Tetragonal Hf2Ti2N3 from first principles

This crystal was built from Hf2Nb2N3 (I4/mmm; itself made from Nb4N3 by substitution) by replacing Nb by Ti.

Method
We optimised the atoms and lattice with plane-wave r2SCAN in our DFT code, keeping the symmetry. For comparison we relaxed it with PBEsol (our DFT code).

Computing times, on virtual CPUs of a shared AMD EPYC server
Method | k-points | One run
r2SCAN (our DFT code) | 12×12×12 | 93 s on 1 CPU
PBEsol (our DFT code) | 12×12×12 | 59 s on 1 CPU
r2SCAN+rVV10 (VASP) | 12×12×12 | not given
HSE06 (our DFT code) | 10×10×10 | 73 s on 12 CPUs
One run is the wall time to compute the 7-atom cell from scratch, at fixed geometry with those k-points, plus any analysis of its bands, orbitals and charges, which differs between methods.

The resistivity is only the part that phonons cause in a perfect, ordered crystal, by the Boltzmann equation with harmonic phonons and no thermal expansion. In tests, half of 74 compounds measured 1.1 to 2 times r2SCAN's value, or 1.2 to 2.1 times PBEsol's, in part from their defects. A quarter measured more, carbides often several times as much, and a few about a third less than was computed. Spin-orbit coupling is left out, and can matter with Hf: in tests with Ta, W, Re, Ir and Pt, leaving it out put the resistivity 4 to 36% low. The mean over directions is the inverse of the mean conductivity, and is near a polycrystal's value.

Properties
Property | Method and value
Formation energy (eV/atom) | r2SCAN gives −1.663, PBEsol gives −1.655
Volume per atom (Å³) | r2SCAN gives 12.14, PBEsol gives 11.93
Resistivity from phonons at 300 K (mean over directions), in μΩ cm | r2SCAN gives 42.5, PBEsol gives 34.4
Bulk modulus (GPa) | PBEsol gives 232

It has no band gap in r2SCAN, and the states at the Fermi level are mainly Ti d and Hf d. It has none in HSE06 either.

Stability
At 0 K, r2SCAN finds no imaginary vibration in a supercell of 448 atoms.

Structure
The crystal is tetragonal, I4/mmm (No. 139), with a = 4.428 Å, c = 8.670 Å. Its sites are N 4d (0, 1/2, 1/4), 2a (0, 0, 0); Ti 4c (0, 1/2, 0); Hf 4e (0, 0, 0.242).